Computed properties of Hg2ZnS3 (I-4m2)

This crystal was modelled from Cd2ZnTe3 (I-4m2; itself made from CdTe by substitution) by replacing Cd by Hg, then replacing Te by S.

Structure relaxed by PBEsol in the program VASP. Relaxed separately: the machine-learned potential PET-OMat-S+D3(BJ) and r2SCAN (VASP).

Computing times, on virtual CPUs of a shared server
Method | k-points | One run
PBEsol (VASP) | 6×6×6 | 1.8 min on 1 CPU
r2SCAN (VASP) | 6×6×6 | 2.2 min on 6 CPUs
PET-OMat-S+D3(BJ) | n/a | under 1 s on 1 CPU
One run is the wall time to compute the 6-atom cell from scratch, at fixed geometry with those k-points, plus any analysis of its bands, orbitals and charges, which differs between methods.

Spin-orbit coupling is left out of the properties listed below, though the crystal holds Hg. The formation energy's elemental references include the S8 molecule.

The crystal is tetragonal (I-4m2). Its primitive cell in POSCAR format:
Hg2ZnS3
1.0
0 -4.0096 0
-4.0096 0 0
2.0048 -2.0048 -8.6759
Zn Hg S
1 2 3
Direct
0 0 0
0.3395 0.6605 0.3211
0.6605 0.3395 0.6789
0.75 0.75 0.5
0.0707 0.4293 0.8586
0.4293 0.0707 0.1414

Zn has 4 S at 2.35 Å; Hg has 4 S at 2.54 Å.

Property | PBEsol | PET-OMat-S+D3(BJ) | r2SCAN
Band gap (eV) | 0.07 | n/a | 0.46
Formation energy (eV/atom) | −0.370 | −0.404 | n/a
Volume per atom (Å³) | 23.25 | 23.58 | 23.75
Bulk modulus (GPa) | 65 | 61 | n/a
Shear modulus (GPa) | 20 | 19 | n/a
Debye temperature from elasticity (K) | 204 | 199 | n/a
Highest TO phonon at Γ (cm⁻¹) | 289 | 286 | n/a

The PBEsol gap is so narrow that the bands may be crossed or inverted. The force field Stillinger-Weber disagrees on the highest TO phonon at Γ, giving 435 cm⁻¹.

At 0 K, PBEsol finds no imaginary vibration at the zone centre, though local-orbital PBE in the program CP2K finds it unstable, with imaginary vibration at the zone centre (down to 65i cm⁻¹).